Computed properties of Sc4Po3Te (Pm-3m)

Sc4Po3Te was built from YPo (Fm-3m) by replacing 25% of the Po by Te in an ordered pattern, then replacing Y by Sc.

How was it computed?
Our DFT code relaxed the cell in r2SCAN, with our DFT code's soft PAW datasets, plane waves to 600 eV, Gaussian smearing of 0.1 eV. A copy was also relaxed with the hybrid HSE06 (our DFT code) and PBEsol (our DFT code).

Computing times, on virtual CPUs of a shared AMD EPYC server
Method | k-points | One run
r2SCAN (our DFT code) | 6×6×6 | 43 s on 1 CPU
r2SCAN (VASP) | 6×6×6 | not given
PBEsol (our DFT code) | 6×6×6 | 30 s on 1 CPU
mBEEF (VASP) | 6×6×6 | not given
MS2 (VASP) | 6×6×6 | not given
HISS (our DFT code) | 5×5×5 | 44 s on 8 CPUs
HSE06 (our DFT code) | 5×5×5 | 45 s on 8 CPUs
One run is the wall time to compute the 8-atom cell from scratch, at fixed geometry with those k-points, plus any analysis of its bands, orbitals and charges, which differs between methods.

Spin-orbit coupling splits the 6p bands of Po by 2 eV or more, so the gaps, masses and densities of states of a method without it are rough. HSE06 tends to make a metal's bands too wide and its moments too large, so a GGA is often nearer to measurement. The density of states is a broadened average over interpolated bands, and can be 20% or more from the value at the Fermi level itself.

Where are the atoms?
The crystal is cubic (Pm-3m). Its primitive cell in extended XYZ format, in Å:
8
Lattice="0 6.0253 0 0 0 6.0253 6.0253 0 0" pbc="T T T"
Sc 0 0 0
Sc 3.013 0 3.013
Sc 3.013 3.013 0
Sc 0 3.013 3.013
Te 3.013 3.013 3.013
Po 0 3.013 0
Po 0 0 3.013
Po 3.013 0 0

What does the calculation predict?
Property | r2SCAN | HSE06 | PBEsol
Formation energy (eV/atom) | −0.974 | −0.936 | −0.855
Volume per atom (Å³) | 27.34 | 26.90 | 26.26
Bulk modulus (GPa) | 60 | 63 | 63
Density of states at E_F (states/eV per atom) | 0.86 | 0.82 | 0.83
Shear modulus (GPa) | 25 | 20 | 22
Debye temperature from elasticity (K) | 206 | 184 | 196

It has no band gap in r2SCAN, and the states at the Fermi level are mainly Sc d. It has none in HISS or HSE06 either.

What is known of its stability?
At 0 K, PBEsol finds it unstable, with imaginary vibration at the zone centre (down to 59i cm⁻¹).